Relaxed structures: ZrMoCN

Films of ZrMoCN with (11-20) faces were cut to different thicknesses. Each has the bulk's composition, and bare surfaces. The in-plane lattice was held at the bulk's, and all atoms relaxed.

ZrMoCN (P3m1), relaxed in LDA (VASP):
{"group": "P3m1", "cell": {"a": 2.999, "c": 5.511}, "sites": [["C", "1a", 0, 0, 0.5191], ["Mo", "1c", "2/3", "1/3", 0.7464], ["N", "1a", 0, 0, 0.9823], ["Zr", "1b", "1/3", "2/3", 0.2522]]}

The (11-20) surface of ZrMoCN (P3m1), 4.5 Å film, relaxed in LDA (VASP):
12
Lattice="5.5108 0 0 0 5.1949 0 0 0 15.9992" pbc="T T F"
Zr 4.181 1.088 6.457
C 2.67 2.599 6.513
N 0.052 2.616 6.596
Mo 1.392 4.008 6.723
C 2.703 0.044 8
N 5.45 0.152 8
Mo 1.432 1.569 8
Zr 4.136 3.586 8
Mo 1.392 4.008 9.276
N 0.052 2.616 9.403
Zr 4.181 1.088 9.543
C 2.67 2.599 9.486

The (11-20) surface of ZrMoCN (P3m1), 6.0 Å film, relaxed in LDA (VASP):
16
Lattice="5.5108 0 0 0 5.1949 0 0 0 17.4989" pbc="T T F"
Zr 4.181 1.084 6.414
C 2.637 2.576 6.539
N 0.069 2.558 6.62
Mo 1.414 4.108 6.714
C 2.671 0.021 7.947
N 0.049 0.031 7.96
Mo 1.396 1.663 7.996
Zr 4.116 3.544 7.951
Zr 4.116 0.946 9.548
N 0.049 2.629 9.539
Mo 1.396 4.261 9.503
C 2.671 2.618 9.552
Mo 1.414 1.511 10.785
N 0.069 5.156 10.879
C 2.637 5.173 10.96
Zr 4.181 3.681 11.084

The (11-20) surface of ZrMoCN (P3m1), 7.5 Å film, relaxed in LDA (VASP):
20
Lattice="5.5108 0 0 0 5.1949 0 0 0 18.9985" pbc="T T F"
Zr 4.163 1.08 6.409
C 2.621 2.578 6.514
N 0.081 2.541 6.601
Mo 1.39 4.113 6.705
Zr 4.118 3.517 7.905
N 0.07 0.005 8.012
C 2.682 0.015 7.954
Mo 1.405 1.658 7.998
Zr 4.116 0.941 9.499
N 0.095 2.625 9.499
C 2.638 2.612 9.499
Mo 1.422 4.366 9.499
N 0.07 0.005 10.986
C 2.682 0.015 11.045
Mo 1.405 1.658 11
Zr 4.118 3.517 11.093
Mo 1.39 4.113 12.294
N 0.081 2.541 12.398
C 2.621 2.578 12.485
Zr 4.163 1.08 12.589

The (11-20) surface of ZrMoCN (P3m1), 9.0 Å film, relaxed in LDA (VASP):
24
Lattice="5.5108 0 0 0 5.1949 0 0 0 20.4981" pbc="T T F"
Zr 4.169 1.078 6.404
C 2.619 2.572 6.518
N 0.081 2.542 6.603
Mo 1.397 4.116 6.716
Zr 4.118 3.511 7.891
C 2.679 0.011 7.951
Mo 1.399 1.658 8.004
N 0.072 5.193 8.007
Zr 4.11 0.919 9.462
N 0.097 2.61 9.526
C 2.648 2.613 9.491
Mo 1.41 4.345 9.52
N 0.097 0.013 10.972
C 2.648 0.016 11.007
Mo 1.41 1.748 10.978
Zr 4.11 3.516 11.037
N 0.072 2.596 12.492
C 2.679 2.609 12.547
Mo 1.399 4.255 12.494
Zr 4.118 0.914 12.608
Mo 1.397 1.519 13.783
N 0.081 5.139 13.895
C 2.619 5.169 13.98
Zr 4.169 3.675 14.094
